Relaxed structures: PbCdS2

In PbCdS2, every Cd atom was replaced by Zn or Hg. Each began in the structure of PbCdS2, and the atoms and the lattice relaxed within its symmetry.

PbZnS2 (R3m), unstable to distortion according to a learned potential, relaxed in PBE (GPAW):
{"group": "R3m", "cell": {"a": 3.955, "c": 23.908}, "sites": [["Pb", "3a", 0, 0, 0.0012], ["S", "3a", 0, 0, 0.1426], ["S", "3a", 0, 0, 0.6056], ["Zn", "3a", 0, 0, 0.5006]]}

PbHgS2 (R3m), unstable to distortion according to a learned potential, relaxed in PBE (GPAW) (doubtful):
{"group": "R3m", "cell": {"a": 4.291, "c": 23.628}, "sites": [["Hg", "3a", 0, 0, 0.4994], ["Pb", "3a", 0, 0, 0.0017], ["S", "3a", 0, 0, 0.1349], ["S", "3a", 0, 0, 0.6141]]}

PbZnS2 (R3m), held on the lattice of PbCdS2, relaxed in PBE (GPAW):
{"group": "R3m", "cell": {"a": 4.244, "c": 23.539}, "sites": [["Pb", "3a", 0, 0, 0.0018], ["S", "3a", 0, 0, 0.3926], ["S", "3a", 0, 0, 0.8564], ["Zn", "3a", 0, 0, 0.4992]]}
